Relaxed structures: Pb2GeTe3

In Pb2GeTe3, every Pb atom was replaced by Sr or Ba. Each began in the structure of Pb2GeTe3, and the atoms and the lattice relaxed within its symmetry.

Sr2GeTe3 (P-3m1), unstable to distortion according to a learned potential, relaxed in PBE (SIESTA):
{"group": "P-3m1", "cell": {"a": 4.597, "c": 22.562}, "sites": [["Ge", "2d", "1/3", "2/3", 0.0722], ["Sr", "2c", 0, 0, 0.2353], ["Sr", "2d", "1/3", "2/3", 0.5882], ["Te", "1a", 0, 0, 0], ["Te", "1b", 0, 0, 0.5], ["Te", "2d", "1/3", "2/3", 0.3235], ["Te", "2d", "1/3", "2/3", 0.8546]]}

Ba2GeTe3 (P-3m1), unstable to distortion according to a learned potential, relaxed in PBE (SIESTA):
{"group": "P-3m1", "cell": {"a": 4.751, "c": 23.362}, "sites": [["Ba", "2c", 0, 0, 0.227], ["Ba", "2d", "1/3", "2/3", 0.591], ["Ge", "2d", "1/3", "2/3", 0.0676], ["Te", "1a", 0, 0, 0], ["Te", "1b", 0, 0, 0.5], ["Te", "2d", "1/3", "2/3", 0.3181], ["Te", "2d", "1/3", "2/3", 0.8648]]}

Ba2GeTe3 (P-3m1), held on the lattice of Pb2GeTe3, relaxed in PBEsol (VASP):
{"group": "P-3m1", "cell": {"a": 4.407, "c": 22.022}, "sites": [["Ba", "2c", 0, 0, 0.2252], ["Ba", "2d", "1/3", "2/3", 0.5916], ["Ge", "2d", "1/3", "2/3", 0.066], ["Te", "1a", 0, 0, 0], ["Te", "1b", 0, 0, 0.5], ["Te", "2d", "1/3", "2/3", 0.3167], ["Te", "2d", "1/3", "2/3", 0.8675]]}

Ba2GeTe3 (P-3m1), held on the lattice of Pb2GeTe3, relaxed in PBE (SIESTA):
{"group": "P-3m1", "cell": {"a": 4.513, "c": 22.589}, "sites": [["Ba", "2c", 0, 0, 0.2265], ["Ba", "2d", "1/3", "2/3", 0.5911], ["Ge", "2d", "1/3", "2/3", 0.0671], ["Te", "1a", 0, 0, 0], ["Te", "1b", 0, 0, 0.5], ["Te", "2d", "1/3", "2/3", 0.3177], ["Te", "2d", "1/3", "2/3", 0.8656]]}
